Relaxed structures: Ga6PAs2Sb3

One point defect at a time was put into Ga6PAs2Sb3: Ga vacancy (site 2 of 6); Ga vacancy (site 4 of 6); Ga vacancy (site 5 of 6). The perfect cell has 24 atoms. Its lattice was held, and the atoms relaxed.

Ga6PAs2Sb3 (Pm), relaxed in PBEsol (VASP):
{"group": "Pm", "cell": {"a": 7.167, "b": 4.144, "c": 10.139, "beta": 90.1}, "sites": [["As", "1b", 0.1679, 0.5, 0.093], ["As", "1b", 0.8358, 0.5, 0.4171], ["Ga", "1a", 0.015, 0, 0.0116], ["Ga", "1a", 0.331, 0, 0.6407], ["Ga", "1a", 0.6597, 0, 0.3486], ["Ga", "1b", 0.1741, 0.5, 0.3381], ["Ga", "1b", 0.4843, 0.5, 0.0014], ["Ga", "1b", 0.8352, 0.5, 0.6584], ["P", "1a", 0.3313, 0, 0.4089], ["Sb", "1a", 0.0058, 0, 0.7516], ["Sb", "1a", 0.6655, 0, 0.0894], ["Sb", "1b", 0.4943, 0.5, 0.7413]]}

A neutral Ga vacancy (site 2 of 6) in Ga6PAs2Sb3 (Pm), 24-atom cell, relaxed in PBEsol (VASP):
23
Lattice="-7.167 4.1444 0.0062 7.167 4.1444 -0.0062 0.0088 4.1444 -10.1387" pbc="T T T"
Ga 0.095 4.192 -9.95
Ga -3.596 6.217 -10.032
Ga 0.095 8.242 -9.95
Sb 4.641 7.958 -9.387
Sb -2.526 8.62 -9.38
As 1.411 6.217 -9.247
As 1.225 10.361 -9.225
Ga 1.235 6.217 -6.76
Ga -5.907 6.217 -6.735
Ga -2.455 8.319 -6.714
Ga 4.712 8.259 -6.72
P 2.384 4.141 -5.979
As -1.223 6.217 -5.989
P 2.384 8.292 -5.979
As 5.993 6.217 -5.928
Ga 2.455 4.054 -3.615
Ga -4.712 4.235 -3.608
Ga -1.293 6.217 -3.511
Ga 6.007 6.217 -3.468
Sb 3.539 6.217 -2.573
Sb 0.063 4.183 -2.499
Sb 0.063 8.25 -2.499
Sb -3.603 6.217 -2.216

A neutral Ga vacancy (site 4 of 6) in Ga6PAs2Sb3 (Pm), 24-atom cell, relaxed in PBEsol (VASP):
23
Lattice="-7.167 4.1444 0.0062 7.167 4.1444 -0.0062 0.0088 4.1444 -10.1387" pbc="T T T"
Ga 3.388 6.217 -10.064
Ga 3.473 10.361 -10.115
Ga 0.181 4.222 -9.96
Ga 0.181 8.211 -9.96
Sb -2.363 8.299 -9.204
Sb 4.804 8.278 -9.211
As 1.199 10.361 -9.186
As 1.227 6.217 -8.901
Ga -5.823 6.217 -6.652
Ga -2.485 4.235 -6.527
Ga -2.485 8.198 -6.527
P 2.33 4.176 -6.087
P 2.33 8.257 -6.087
As -1.047 6.217 -6.002
As 5.979 6.217 -5.989
Ga 2.36 4.13 -3.786
Ga 2.36 8.303 -3.786
Ga -1.188 6.217 -3.585
Ga 5.989 6.217 -3.549
Sb -3.642 6.217 -2.578
Sb 3.523 6.217 -2.632
Sb 0.044 4.141 -2.5
Sb 0.044 8.292 -2.5

A neutral Ga vacancy (site 5 of 6) in Ga6PAs2Sb3 (Pm), 24-atom cell, relaxed in PBEsol (VASP):
23
Lattice="-7.167 4.1444 0.0062 7.167 4.1444 -0.0062 0.0088 4.1444 -10.1387" pbc="T T T"
Ga 3.475 6.217 -10.125
Ga -7.047 8.301 -10.12
Ga 0.119 8.277 -10.126
As 1.209 10.361 -9.267
As 1.205 6.217 -9.205
Sb -2.354 8.284 -9.2
Sb 4.813 8.293 -9.206
Ga -5.978 6.217 -6.705
Ga 1.251 6.217 -6.705
Ga -2.407 4.085 -6.53
Ga -2.407 8.348 -6.53
P 2.378 4.14 -5.971
P 2.378 8.293 -5.971
As -1.181 6.217 -5.882
As 6.005 6.217 -5.667
Ga 2.329 4.208 -3.59
Ga 2.329 8.225 -3.59
Ga -1.098 6.217 -3.406
Sb 3.895 6.217 -2.716
Sb -0.153 3.817 -2.642
Sb -3.618 6.217 -2.628
Sb -0.153 8.616 -2.642
Ga 3.482 6.217 -0.058
